Relaxed structures: Cs2AgInCl6

In Cs2AgInCl6, one In atom in 4 was replaced by Si or Ga. All runs used one cell of 40 atoms, in which the atoms and the lattice relaxed.

Si substituting for In in Cs2AgInCl6 (Fm-3m), 1 in 4, relaxed in PBE (VASP):
{"group": "Pm-3m", "cell": {"a": 10.636}, "sites": [["Ag", "1b", 0.5, 0.5, 0.5], ["Ag", "3d", 0, 0, 0.5], ["Cl", "6e", 0, 0, 0.2116], ["Cl", "6f", 0.2418, 0.5, 0.5], ["Cl", "12h", 0, 0.2512, 0.5], ["Cs", "8g", 0.2524, 0.2524, 0.2524], ["In", "3c", 0, 0.5, 0.5], ["Si", "1a", 0, 0, 0]]}

Ga substituting for In in Cs2AgInCl6 (Fm-3m), 1 in 4, relaxed in PBE (VASP):
{"group": "Pm-3m", "cell": {"a": 10.599}, "sites": [["Ag", "1b", 0.5, 0.5, 0.5], ["Ag", "3d", 0, 0, 0.5], ["Cl", "6e", 0, 0, 0.2292], ["Cl", "6f", 0.2409, 0.5, 0.5], ["Cl", "12h", 0, 0.257, 0.5], ["Cs", "8g", 0.2472, 0.2472, 0.2472], ["Ga", "1a", 0, 0, 0], ["In", "3c", 0, 0.5, 0.5]]}
